Computed properties of Sr2Au3AlPb4 (P-4m2)

This crystal was derived from Sr2Au3AlGe4 (P-4m2) by replacing Ge by Pb.

The geometry is from r2SCAN (VASP, 500 eV cutoff) under symmetry constraints. Values from PBEsol (VASP) and the machine-learned potential SevenNet-l3i5 follow a separate relaxation.

Computing times, on virtual CPUs of a shared Intel Xeon server
Method | k-points | One run
r2SCAN (VASP) | 7×7×3 | not given
r2SCAN (GPAW) | 7×7×3 | 10 min on 8 CPUs
PBEsol (VASP) | 7×7×3 | not given
rSCAN (VASP) | 7×7×3 | not given
SevenNet-l3i5 | n/a | under 1 s on 1 CPU
One run is the wall time to compute the 10-atom cell from scratch, at fixed geometry with those k-points, plus any analysis of its bands, orbitals and charges, which differs between methods.

A machine-learned potential finds that this structure, once disturbed, distorts and gains at least 43 meV per atom. The density of states is a broadened average over interpolated bands, and can be 20% or more from the value at the Fermi level itself.

Tetragonal, P-4m2 (No. 115), with a = 4.663 Å, c = 12.474 Å
Al 1b (1/2, 1/2, 0)
Pb 1c (1/2, 1/2, 1/2), 1d (0, 0, 1/2), 2g (1/2, 0, 0.1336)
Sr 2g (0, 1/2, 0.2491)
Au 1a (0, 0, 0), 2g (1/2, 0, 0.3540)

At 0 K, SevenNet-l3i5 finds it unstable, with imaginary vibration at the zone centre (down to 43i cm⁻¹).

Method | Formation energy (eV/atom) | Volume per atom (Å³) | Density of states at E_F (states/eV per atom)
r2SCAN | −0.408 | 27.13 | 0.36
PBEsol | −0.344 | 26.60 | 0.38
SevenNet-l3i5 | −0.360 | 28.48 | n/a

It has no band gap in r2SCAN.